Relaxed structures: CdAl2Te4

One point defect at a time was put into CdAl2Te4: Al vacancy; Al-on-Cd antisite; He interstitial. The perfect cell has 28 atoms. Its lattice was held, and the atoms relaxed.

CdAl2Te4 (P-42m), relaxed in r2SCAN+D3(BJ)-ATM:
{"group": "P-42m", "cell": {"a": 5.977, "c": 6.338}, "sites": [["Al", "2f", 0, 0.5, 0.5], ["Cd", "1a", 0, 0, 0], ["Te", "4n", 0.2736, 0.2736, 0.7492]]}

A neutral Al vacancy in CdAl2Te4 (P-42m), 28-atom cell, relaxed in r2SCAN:
27
Lattice="6.003 6.003 6.3927 -6.003 6.003 -6.3927 -6.003 -6.003 6.3927" pbc="T T T"
Te -4.513 7.04 -4.157
Te -4.513 4.963 -2.243
Te -7.512 1.635 -1.643
Te -1.667 1.726 -1.644
Cd -0.115 0.05 0.015
Te -4.331 1.681 1.615
Te -7.67 4.275 1.637
Te -1.509 4.365 1.636
Te -4.359 7.519 1.567
Te -7.547 -1.547 1.698
Al -0.076 9.057 3.036
Al -3.03 -0.001 3.193
Al -2.929 6.002 3.193
Al -0.076 2.946 3.349
Al -5.961 3.004 3.278
Te -7.547 1.544 4.688
Te -4.331 -1.684 4.77
Te 1.713 4.314 4.77
Te -4.359 4.484 4.819
Te -1.8 1.666 4.891
Cd -0.115 -0.053 6.37
Cd -5.923 0.076 6.351
Cd 0.08 5.924 6.428
Te 4.203 4.334 7.888
Te -4.29 1.686 8.008
Al 0.042 2.996 9.501
Al -2.973 -0.001 9.586

A neutral Al vacancy in CdAl2Te4 (P-42m), 28-atom cell, relaxed in PBEsol:
27
Lattice="5.9493 5.9493 6.2603 -5.9493 5.9493 -6.2603 -5.9493 -5.9493 6.2603" pbc="T T T"
Te -4.41 6.986 -4.082
Te -4.41 4.91 -2.185
Te -7.471 1.656 -1.572
Te -1.675 1.745 -1.569
Te -1.602 7.516 -1.599
Cd -0.099 0.075 0.028
Te -4.3 7.474 1.484
Te -4.285 1.682 1.558
Te -7.624 4.201 1.562
Te -1.522 4.29 1.565
Al -0.06 8.98 2.965
Al -2.983 -0.001 3.127
Al -2.902 5.948 3.127
Al -5.928 2.969 3.231
Al -0.06 2.915 3.288
Te -4.285 -1.685 4.695
Te 1.728 4.261 4.723
Te -1.794 1.673 4.846
Te -4.3 4.421 4.769
Cd -0.099 -0.078 6.225
Cd -5.887 0.064 6.222
Cd 0.063 5.882 6.292
Te 4.156 4.274 7.668
Te -4.221 1.685 7.791
Te -1.602 4.38 7.853
Al 0.022 2.978 9.283
Al -2.935 -0.001 9.387

A neutral Al vacancy in CdAl2Te4 (P-42m), 28-atom cell, relaxed in r2SCAN+D3(BJ)-ATM:
27
Lattice="5.9767 5.9767 6.338 -5.9767 5.9767 -6.338 -5.9767 -5.9767 6.338" pbc="T T T"
Te -4.471 7.015 -4.128
Te -4.471 4.935 -2.217
Te -7.488 1.637 -1.616
Te -1.673 1.732 -1.618
Cd -0.11 0.066 0.018
Te -4.338 7.491 1.541
Te -4.306 1.683 1.59
Te -7.65 4.242 1.611
Te -1.511 4.337 1.609
Te -7.53 -1.537 1.675
Al -0.072 9.02 3.011
Al -3.014 -0.001 3.166
Al -2.916 5.975 3.166
Al -0.072 2.931 3.32
Al -5.941 2.987 3.252
Te -4.306 -1.686 4.741
Te -7.53 1.534 4.656
Te 1.713 4.288 4.742
Te -4.338 4.46 4.791
Te -1.793 1.662 4.863
Cd -0.11 -0.069 6.314
Cd -5.898 0.071 6.299
Cd 0.079 5.903 6.371
Te 4.184 4.312 7.806
Te -4.264 1.686 7.927
Al 0.036 2.987 9.417
Al -2.96 -0.001 9.504

A neutral Al-on-Cd antisite in CdAl2Te4 (P-42m), 28-atom cell, relaxed in r2SCAN:
{"group": "I-42m", "cell": {"a": 12.006, "c": 12.785}, "sites": [["Al", "2a", 0, 0, 0], ["Al", "16j", 0.0034, 0.2504, 0.2473], ["Cd", "2b", 0, 0, 0.5], ["Cd", "4c", 0, 0.5, 0], ["Te", "8i", 0.1297, 0.1297, 0.8816], ["Te", "8i", 0.1366, 0.1366, 0.3725], ["Te", "16j", 0.1339, 0.3604, 0.6269]]}

A neutral Al-on-Cd antisite in CdAl2Te4 (P-42m), 28-atom cell, relaxed in PBEsol:
{"group": "I-42m", "cell": {"a": 11.899, "c": 12.521}, "sites": [["Al", "2a", 0, 0, 0], ["Al", "16j", 0.0036, 0.2506, 0.2479], ["Cd", "2b", 0, 0, 0.5], ["Cd", "4c", 0, 0.5, 0], ["Te", "8i", 0.1326, 0.1326, 0.8843], ["Te", "8i", 0.1395, 0.1395, 0.3773], ["Te", "16j", 0.1365, 0.358, 0.6228]]}

A neutral Al-on-Cd antisite in CdAl2Te4 (P-42m), 28-atom cell, relaxed in r2SCAN+D3(BJ)-ATM:
{"group": "I-42m", "cell": {"a": 11.953, "c": 12.676}, "sites": [["Al", "2a", 0, 0, 0], ["Al", "16j", 0.0035, 0.2504, 0.2473], ["Cd", "2b", 0, 0, 0.5], ["Cd", "4c", 0, 0.5, 0], ["Te", "8i", 0.1304, 0.1304, 0.8825], ["Te", "8i", 0.1374, 0.1374, 0.3739], ["Te", "16j", 0.1346, 0.3597, 0.6258]]}

A neutral He interstitial in CdAl2Te4 (P-42m), 28-atom cell, relaxed in r2SCAN:
29
Lattice="6.003 6.003 6.3927 -6.003 6.003 -6.3927 -6.003 -6.003 6.3927" pbc="T T T"
Te -4.37 4.363 -1.667
Te -7.631 1.558 -1.648
Te -1.612 7.584 -1.633
He -4.48 1.438 -1.481
Cd -5.993 5.969 -0.019
Te -4.389 1.529 1.598
Te -10.341 1.592 1.572
Te -7.602 4.29 1.575
Te -1.635 4.283 1.573
Te -4.326 7.583 1.572
Te -1.629 10.322 1.575
Al -2.986 -0.06 3.176
Al -8.986 -0.031 3.167
Al -5.978 2.932 3.176
Al 0.016 2.937 3.156
Al -2.981 5.934 3.156
Al -0.005 8.963 3.157
Te -1.621 1.582 4.744
Te -4.336 4.297 4.744
Te 1.642 4.29 4.744
Te -4.337 -1.697 4.76
Cd -5.995 -0.077 6.369
Cd -5.952 5.928 6.374
Cd -0.058 5.86 6.394
Te -4.365 1.553 7.996
Te -1.656 4.262 8.02
Al -2.958 -0.09 9.549
Al 0.054 2.935 9.559
Te -1.555 1.548 11.118

A neutral He interstitial in CdAl2Te4 (P-42m), 28-atom cell, relaxed in PBEsol:
29
Lattice="5.9493 5.9493 6.2603 -5.9493 5.9493 -6.2603 -5.9493 -5.9493 6.2603" pbc="T T T"
Te -7.583 1.57 -1.567
Te -1.564 1.563 -1.588
Te -4.302 4.302 -1.588
Te -1.623 7.547 -1.549
Cd -5.941 5.913 -0.015
Te -4.326 1.539 1.522
Te -10.222 1.606 1.494
Te -7.561 4.22 1.497
Te -1.653 4.212 1.497
Te -4.259 7.541 1.494
Te -1.645 10.203 1.497
Al -2.957 -0.057 3.115
Al -8.903 -0.025 3.103
Al -5.923 2.908 3.115
Al 0.016 2.913 3.093
Al -2.952 5.882 3.093
Al -0.003 8.888 3.089
Te -4.268 -1.707 4.711
Te -1.632 1.598 4.694
Te -4.267 4.234 4.694
Te 1.654 4.232 4.693
He 1.499 7.364 4.745
Cd -5.947 -0.081 6.239
Cd -5.901 5.874 6.245
Cd -0.062 5.803 6.276
Te -4.301 1.565 7.781
Te -1.676 4.189 7.818
Al -2.927 -0.087 9.35
Al 0.059 2.911 9.363

A neutral He interstitial in CdAl2Te4 (P-42m), 28-atom cell, relaxed in r2SCAN+D3(BJ)-ATM:
29
Lattice="5.9767 5.9767 6.338 -5.9767 5.9767 -6.338 -5.9767 -5.9767 6.338" pbc="T T T"
Te -7.603 1.558 -1.622
Te -1.555 1.551 -1.642
Te -4.342 4.337 -1.642
Te -1.612 7.559 -1.606
He -4.459 1.433 -1.477
Cd -5.967 5.939 -0.018
Te -10.29 1.592 1.545
Te -7.577 4.261 1.55
Te -1.638 4.255 1.548
Te -4.301 7.556 1.545
Te -1.631 10.269 1.55
Te -4.363 1.529 1.574
Al -8.945 -0.03 3.139
Al 0.016 2.924 3.13
Al -2.968 5.908 3.13
Al -0.004 8.925 3.129
Al -2.972 -0.059 3.151
Al -5.951 2.92 3.151
Te -4.31 -1.696 4.732
Te -1.62 1.583 4.717
Te -4.309 4.272 4.717
Te 1.643 4.266 4.716
Cd -5.971 -0.078 6.315
Cd -0.057 5.835 6.341
Cd -5.93 5.902 6.32
Te -4.339 1.553 7.914
Te -1.657 4.235 7.94
Al -2.944 -0.088 9.467
Al 0.055 2.924 9.477
